Crystal record: In5AsSb4 (Cmmm)

The starting structure is that of InSb (Pm-3m), with 1/5 of the Sb replaced by As in one ordered arrangement.

We optimised the atoms and lattice with plane-wave r2SCAN in VASP, keeping the symmetry. We then ran the hybrid HSE06 (VASP) on the result. For comparison we relaxed it with PBEsol (VASP) and the machine-learned potential PET-OMAD-S.

Computing times, on virtual CPUs of a shared Intel Xeon server
Method | k-points | One run
r2SCAN (VASP) | 8×6×6 | not given
r2SCAN (GPAW) | 8×6×6 | 20 min on 8 CPUs
PBEsol (VASP) | 8×6×6 | not given
MS-PBEl (VASP) | 8×6×6 | not given
HSE06 (VASP) | 10×6×6 | not given
PET-OMAD-S | n/a | under 1 s on 1 CPU
One run is the wall time to compute the 10-atom cell from scratch, at fixed geometry with those k-points, plus any analysis of its bands, orbitals and charges, which differs between methods. HSE06 (VASP) takes its exact exchange from every second k-point along each axis.

A machine-learned potential finds that this structure, once disturbed, distorts and gains at least 86 meV per atom. HSE06 tends to make a metal's bands too wide and its moments too large, so a GGA is often nearer to measurement. The density of states is a broadened average over interpolated bands, and can be 20% or more from the value at the Fermi level itself. The k-mesh alone can make changes of about 3% in the density of states, so its trend here is hardly resolved.

Orthorhombic, Cmmm (No. 65), with a = 5.692 Å, b = 23.900 Å, c = 4.117 Å
As 2d (0, 0, 1/2)
In 4i (0, 0.0806, 0), 4i (0, 0.2756, 0), 2b (0, 1/2, 0)
Sb 4j (0, 0.3687, 1/2), 4j (0, 0.1743, 1/2)

Method | Formation energy (eV/atom) | Volume per atom (Å³) | Density of states at E_F (states/eV per atom)
r2SCAN | 0.089 | 28.01 | 0.44
HSE06 | n/a | n/a | 0.37
PBEsol | 0.084 | 26.08 | 0.46
PET-OMAD-S | 0.090 | 26.22 | n/a

It has no band gap in r2SCAN. It has none in HSE06 either.

At 0 K, PET-OMAD-S finds it unstable, with imaginary vibration at the zone centre (down to 62i cm⁻¹). In r2SCAN it is unstable against its elements.